Relaxed structures: Sc5Si2Te2

The outermost plane of Sc on both faces of a (001) film of Sc5Si2Te2 was replaced by Ga, Y or La. The film has 27 atoms in its cell. They relaxed, at the in-plane lattice that an earlier step gave it.

A (001) film of Sc5Si2Te2, about 11 Å thick (on the ordered crystal's own axes), relaxed in PBEsol:
27
Lattice="7.9583 -0.0001 0 -3.2765 6.4356 0 0 0 22.6655" pbc="T T F"
Sc 4.312 3.445 6.674
Sc -0.641 4.975 6.674
Si -1.256 2.466 6.981
Te 2.598 1.262 7.541
Te 2.133 5.077 7.541
Sc -0.016 0.032 7.731
Si -2.048 4.023 8.717
Sc 5.238 1.265 8.948
Sc 0.577 2.944 8.948
Sc 3.672 4.583 10.092
Sc -1.184 6.162 10.092
Si -0.428 0.84 10.407
Te 3.69 1.879 11.333
Sc -1.638 3.218 11.333
Te 0.992 4.557 11.333
Si -2.849 5.595 12.259
Sc 5.866 0.273 12.574
Sc 1.01 1.853 12.574
Sc 4.105 3.492 13.717
Sc -0.557 5.17 13.717
Si -1.228 2.413 13.948
Sc -3.26 6.403 14.934
Te 2.549 1.358 15.124
Te 2.084 5.174 15.124
Si -2.021 3.969 15.684
Sc 5.322 1.46 15.991
Sc 0.37 2.991 15.991

A (001) film of Sc5Si2Te2, about 11 Å thick (on the ordered crystal's own axes), relaxed in r2SCAN:
27
Lattice="7.9583 -0.0001 0 -3.2765 6.4356 0 0 0 22.6655" pbc="T T F"
Sc 4.328 3.458 6.573
Sc -0.661 4.97 6.573
Si -1.252 2.459 6.904
Te 2.603 1.265 7.474
Te 2.128 5.075 7.474
Sc -0.017 0.034 7.667
Si -2.046 4.02 8.658
Sc 5.242 1.284 8.901
Sc 0.56 2.952 8.901
Sc 3.698 4.596 10.068
Sc -1.211 6.149 10.068
Si -0.436 0.856 10.38
Te 3.683 1.875 11.333
Sc -1.638 3.218 11.333
Te 0.998 4.56 11.333
Si -2.841 5.58 12.286
Sc 5.892 0.287 12.597
Sc 0.983 1.839 12.597
Sc 4.122 3.483 13.764
Sc -0.56 5.152 13.764
Si -1.23 2.416 14.008
Sc -3.259 6.401 14.998
Te 2.554 1.36 15.191
Te 2.079 5.17 15.191
Si -2.025 3.977 15.761
Sc 5.342 1.466 16.093
Sc 0.354 2.978 16.093

A (001) film of Sc5Si2Te2, about 11 Å thick (on the ordered crystal's own axes), with Ga for the outermost Sc, relaxed in PBEsol:
27
Lattice="7.9583 -0.0001 0 -3.2765 6.4356 0 0 0 22.3164" pbc="T T F"
Ga 4.493 3.61 6.387
Ga -0.88 4.926 6.387
Si -1.235 2.425 6.774
Sc -3.244 6.372 7.348
Te 2.585 1.557 7.511
Te 1.902 5.261 7.511
Si -2.052 4.031 8.568
Sc 5.251 1.372 8.744
Sc 0.483 2.996 8.744
Sc 3.612 4.569 9.861
Sc -1.138 6.202 9.861
Si -0.419 0.823 10.267
Te 3.712 1.89 11.158
Sc -1.638 3.218 11.158
Te 0.97 4.546 11.158
Si -2.857 5.613 12.049
Sc 5.819 0.233 12.455
Sc 1.07 1.867 12.455
Sc 4.199 3.439 13.572
Sc -0.569 5.064 13.572
Si -1.224 2.404 13.748
Te 2.78 1.175 14.806
Te 2.097 4.878 14.806
Sc -0.033 0.064 14.968
Si -2.042 4.01 15.542
Ga 5.562 1.509 15.93
Ga 0.189 2.826 15.93

A (001) film of Sc5Si2Te2, about 11 Å thick (on the ordered crystal's own axes), with Ga for the outermost Sc, relaxed in r2SCAN:
27
Lattice="7.9583 -0.0001 0 -3.2765 6.4356 0 0 0 22.3164" pbc="T T F"
Ga 4.566 3.555 6.207
Ga -0.879 4.835 6.207
Si -1.208 2.372 6.711
Sc -3.221 6.326 7.235
Te 2.578 1.509 7.454
Te 1.945 5.238 7.454
Si -2.045 4.016 8.472
Sc 5.25 1.359 8.69
Sc 0.495 2.99 8.69
Sc 3.647 4.596 9.839
Sc -1.18 6.191 9.839
Si -0.429 0.842 10.257
Te 3.708 1.888 11.158
Sc -1.638 3.218 11.158
Te 0.974 4.548 11.158
Si -2.848 5.594 12.059
Sc 5.862 0.245 12.478
Sc 1.035 1.839 12.478
Sc 4.187 3.446 13.626
Sc -0.568 5.077 13.626
Si -1.232 2.42 13.845
Te 2.737 1.197 14.862
Te 2.103 4.927 14.862
Sc -0.056 0.11 15.081
Si -2.069 4.064 15.605
Ga 5.561 1.601 16.109
Ga 0.116 2.881 16.109

A (001) film of Sc5Si2Te2, about 11 Å thick (on the ordered crystal's own axes), with Y for the outermost Sc, relaxed in PBEsol:
27
Lattice="7.9583 -0.0001 0 -3.2765 6.4356 0 0 0 22.3164" pbc="T T F"
Y 4.271 3.405 6.231
Y -0.584 4.984 6.231
Si -1.22 2.396 6.793
Te 2.589 1.263 7.45
Te 2.138 5.085 7.45
Sc -0.014 0.028 7.55
Si -2.043 4.012 8.472
Sc 5.242 1.266 8.784
Sc 0.574 2.941 8.784
Sc 3.698 4.577 9.924
Sc -1.195 6.138 9.924
Si -0.427 0.839 10.233
Te 3.684 1.875 11.158
Sc -1.638 3.218 11.158
Te 0.998 4.56 11.158
Si -2.849 5.596 12.083
Sc 5.876 0.298 12.393
Sc 0.984 1.859 12.393
Sc 4.108 3.495 13.532
Sc -0.561 5.17 13.532
Si -1.234 2.424 13.845
Sc -3.262 6.408 14.766
Te 2.544 1.35 14.867
Te 2.093 5.173 14.867
Si -2.057 4.04 15.523
Y 5.266 1.451 16.085
Y 0.41 3.031 16.085

A (001) film of Sc5Si2Te2, about 11 Å thick (on the ordered crystal's own axes), with Y for the outermost Sc, relaxed in r2SCAN:
27
Lattice="7.9583 -0.0001 0 -3.2765 6.4356 0 0 0 22.3164" pbc="T T F"
Y 4.272 3.416 6.115
Y -0.594 4.991 6.115
Si -1.223 2.402 6.711
Te 2.592 1.27 7.391
Te 2.13 5.086 7.391
Sc -0.018 0.035 7.483
Si -2.046 4.019 8.402
Sc 5.25 1.289 8.736
Sc 0.551 2.948 8.736
Sc 3.719 4.594 9.901
Sc -1.221 6.131 9.901
Si -0.436 0.857 10.21
Te 3.684 1.876 11.158
Sc -1.638 3.218 11.158
Te 0.998 4.56 11.158
Si -2.84 5.578 12.106
Sc 5.903 0.304 12.415
Sc 0.963 1.841 12.415
Sc 4.131 3.487 13.581
Sc -0.568 5.146 13.581
Si -1.23 2.417 13.914
Sc -3.259 6.401 14.834
Te 2.552 1.349 14.925
Te 2.089 5.166 14.925
Si -2.054 4.034 15.606
Y 5.276 1.445 16.202
Y 0.41 3.019 16.202

A (001) film of Sc5Si2Te2, about 11 Å thick (on the ordered crystal's own axes), with La for the outermost Sc, relaxed in PBEsol:
27
Lattice="7.9583 -0.0001 0 -3.2765 6.4356 0 0 0 22.3164" pbc="T T F"
La 4.184 3.346 5.971
La -0.486 5.02 5.971
Si -1.218 2.392 6.764
Sc -0.019 0.038 7.531
Te 2.566 1.265 7.535
Te 2.149 5.105 7.535
Si -2.059 4.045 8.367
Sc 5.244 1.303 8.774
Sc 0.543 2.962 8.774
Sc 3.718 4.569 9.929
Sc -1.201 6.117 9.929
Si -0.428 0.841 10.23
Te 3.686 1.877 11.158
Sc -1.638 3.218 11.158
Te 0.996 4.559 11.158
Si -2.848 5.594 12.086
Sc 5.882 0.319 12.388
Sc 0.963 1.866 12.388
Sc 4.139 3.474 13.542
Sc -0.562 5.132 13.542
Si -1.217 2.391 13.949
Te 2.532 1.331 14.781
Te 2.116 5.17 14.781
Sc -3.257 6.398 14.785
Si -2.059 4.044 15.553
La 5.168 1.415 16.346
La 0.497 3.089 16.346

A (001) film of Sc5Si2Te2, about 11 Å thick (on the ordered crystal's own axes), with La for the outermost Sc, relaxed in r2SCAN:
27
Lattice="7.9583 -0.0001 0 -3.2765 6.4356 0 0 0 22.3164" pbc="T T F"
La 4.174 3.368 5.835
La -0.497 5.042 5.835
Si -1.229 2.414 6.671
Sc -0.027 0.052 7.449
Te 2.564 1.284 7.48
Te 2.135 5.117 7.48
Si -2.069 4.064 8.289
Sc 5.25 1.343 8.718
Sc 0.507 2.98 8.718
Sc 3.735 4.594 9.904
Sc -1.23 6.118 9.904
Si -0.443 0.869 10.205
Te 3.692 1.88 11.158
Sc -1.638 3.218 11.158
Te 0.99 4.556 11.158
Si -2.834 5.566 12.112
Sc 5.912 0.317 12.413
Sc 0.947 1.841 12.413
Sc 4.175 3.456 13.599
Sc -0.569 5.093 13.599
Si -1.207 2.372 14.027
Te 2.547 1.319 14.837
Te 2.117 5.152 14.837
Sc -3.25 6.383 14.868
Si -2.048 4.022 15.646
La 5.179 1.394 16.482
La 0.508 3.068 16.482
